Computed properties of Fe3Co5 (Pm)

The starting structure is that of Co (P6_3/mmc), with 3/8 of the Co replaced by Fe in one ordered arrangement.

We optimised the atoms and lattice with plane-wave PBEsol in VASP, keeping the symmetry. We then ran r2SCAN (VASP) on the result.

Computing times, on virtual CPUs of a shared server
Method | k-points | One run
PBEsol (VASP) | 9×13×5 | 3 min on 8 CPUs
r2SCAN (VASP) | 9×13×5 | 4 min on 16 CPUs
One run is the wall time to compute the 8-atom cell from scratch, at fixed geometry with those k-points, plus any analysis of its bands, orbitals and charges, which differs between methods.

The density of states is a broadened average over interpolated bands, and can be 20% or more from the value at the Fermi level itself. The spins were started parallel, and another order may lie lower.

Property | Method and value
Formation energy (eV/atom) | PBEsol gives 0.025
Spin moment per atom (μB) | PBEsol gives 1.98, r2SCAN gives 2.12
Volume per atom (Å³) | PBEsol gives 10.76
Density of states at E_F (states/eV per atom) | PBEsol gives 0.76, r2SCAN gives 0.58

It has no band gap in PBEsol, and the states at the Fermi level are mainly Co d and Fe d.

The machine-learned potential MACE-MPA-0 relaxes the crystal into a higher symmetry, or very nearly so. In PBEsol it is unstable against its elements.

{"space_group": "Pm (No. 6)", "abc_angstrom": [4.013, 2.718, 7.907], "angles": [90, 93.56, 90], "sites": [["Fe", "1b", 0.7675, 0.5, 0.6252], ["Fe", "1a", 0.2674, 0, 0.6284], ["Fe", "1b", 0.2325, 0.5, 0.3736], ["Co", "1a", 0.7986, 0, 0.8758], ["Co", "1a", 0.7324, 0, 0.3724], ["Co", "1b", 0.6998, 0.5, 0.1181], ["Co", "1b", 0.299, 0.5, 0.8798], ["Co", "1a", 0.2029, 0, 0.1266]]}